Relaxed structures: TiPt3

In TiPt3, one Pt atom in 24 was replaced by Sc, Rh or Re. All runs used one cell of 32 atoms, in which the atoms and the lattice relaxed.

Sc substituting for Pt in TiPt3 (Pm-3m), 1 in 24, relaxed in r2SCAN:
{"group": "P4/mmm", "cell": {"a": 7.891, "c": 7.82}, "sites": [["Pt", "1b", 0, 0, 0.5], ["Pt", "1c", 0.5, 0.5, 0], ["Pt", "1d", 0.5, 0.5, 0.5], ["Pt", "2e", 0, 0.5, 0.5], ["Pt", "2f", 0, 0.5, 0], ["Pt", "8s", 0, 0.252, 0.2451], ["Pt", "8t", 0.2493, 0.5, 0.2528], ["Sc", "1a", 0, 0, 0], ["Ti", "4j", 0.2603, 0.2603, 0], ["Ti", "4k", 0.2474, 0.2474, 0.5]]}

Sc substituting for Pt in TiPt3 (Pm-3m), 1 in 24, relaxed in PBEsol:
{"group": "P4/mmm", "cell": {"a": 7.836, "c": 7.791}, "sites": [["Pt", "1b", 0, 0, 0.5], ["Pt", "1c", 0.5, 0.5, 0], ["Pt", "1d", 0.5, 0.5, 0.5], ["Pt", "2e", 0, 0.5, 0.5], ["Pt", "2f", 0, 0.5, 0], ["Pt", "8s", 0, 0.252, 0.2463], ["Pt", "8t", 0.2494, 0.5, 0.2525], ["Sc", "1a", 0, 0, 0], ["Ti", "4j", 0.2589, 0.2589, 0], ["Ti", "4k", 0.2478, 0.2478, 0.5]]}

Rh substituting for Pt in TiPt3 (Pm-3m), 1 in 24, relaxed in r2SCAN:
{"group": "P4/mmm", "cell": {"a": 7.823, "c": 7.849}, "sites": [["Pt", "1b", 0, 0, 0.5], ["Pt", "1c", 0.5, 0.5, 0], ["Pt", "1d", 0.5, 0.5, 0.5], ["Pt", "2e", 0, 0.5, 0.5], ["Pt", "2f", 0, 0.5, 0], ["Pt", "8s", 0, 0.2491, 0.2492], ["Pt", "8t", 0.25, 0.5, 0.2502], ["Rh", "1a", 0, 0, 0], ["Ti", "4j", 0.2463, 0.2463, 0], ["Ti", "4k", 0.2502, 0.2502, 0.5]]}

Rh substituting for Pt in TiPt3 (Pm-3m), 1 in 24, relaxed in PBEsol:
{"group": "P4/mmm", "cell": {"a": 7.781, "c": 7.806}, "sites": [["Pt", "1b", 0, 0, 0.5], ["Pt", "1c", 0.5, 0.5, 0], ["Pt", "1d", 0.5, 0.5, 0.5], ["Pt", "2e", 0, 0.5, 0.5], ["Pt", "2f", 0, 0.5, 0], ["Pt", "8s", 0, 0.2491, 0.2493], ["Pt", "8t", 0.25, 0.5, 0.2501], ["Rh", "1a", 0, 0, 0], ["Ti", "4j", 0.2465, 0.2465, 0], ["Ti", "4k", 0.2501, 0.2501, 0.5]]}

Re substituting for Pt in TiPt3 (Pm-3m), 1 in 24, relaxed in r2SCAN:
{"group": "P4/mmm", "cell": {"a": 7.809, "c": 7.888}, "sites": [["Pt", "1b", 0, 0, 0.5], ["Pt", "1c", 0.5, 0.5, 0], ["Pt", "1d", 0.5, 0.5, 0.5], ["Pt", "2e", 0, 0.5, 0.5], ["Pt", "2f", 0, 0.5, 0], ["Pt", "8s", 0, 0.2498, 0.2487], ["Pt", "8t", 0.2501, 0.5, 0.2511], ["Re", "1a", 0, 0, 0], ["Ti", "4j", 0.2436, 0.2436, 0], ["Ti", "4k", 0.2504, 0.2504, 0.5]]}

Re substituting for Pt in TiPt3 (Pm-3m), 1 in 24, relaxed in PBEsol:
{"group": "P4/mmm", "cell": {"a": 7.768, "c": 7.842}, "sites": [["Pt", "1b", 0, 0, 0.5], ["Pt", "1c", 0.5, 0.5, 0], ["Pt", "1d", 0.5, 0.5, 0.5], ["Pt", "2e", 0, 0.5, 0.5], ["Pt", "2f", 0, 0.5, 0], ["Pt", "8s", 0, 0.2497, 0.2489], ["Pt", "8t", 0.25, 0.5, 0.2509], ["Re", "1a", 0, 0, 0], ["Ti", "4j", 0.2441, 0.2441, 0], ["Ti", "4k", 0.2503, 0.2503, 0.5]]}
